Relaxed structures: InAlN2

One point defect at a time was put into InAlN2: Al vacancy; In vacancy; Al-on-In antisite. The perfect cell has 32 atoms. Its lattice was held, and the atoms relaxed.

A neutral Al vacancy in InAlN2 (I-42d), 32-atom cell, spin-polarized, relaxed in PBEsol (VASP):
{"group": "I-4", "cell": {"a": 6.646, "c": 18.412}, "sites": [["Al", "2a", 0, 0, 0], ["Al", "2c", 0, 0.5, 0.25], ["Al", "2d", 0, 0.5, 0.75], ["Al", "8g", 0.2429, 0.2473, 0.1271], ["In", "4e", 0, 0, 0.2531], ["In", "4f", 0, 0.5, 0.0023], ["In", "8g", 0.2474, 0.7495, 0.1254], ["N", "8g", 0.0223, 0.7304, 0.8103], ["N", "8g", 0.0228, 0.225, 0.0629], ["N", "8g", 0.0239, 0.7234, 0.3127], ["N", "8g", 0.024, 0.2561, 0.5712]]}
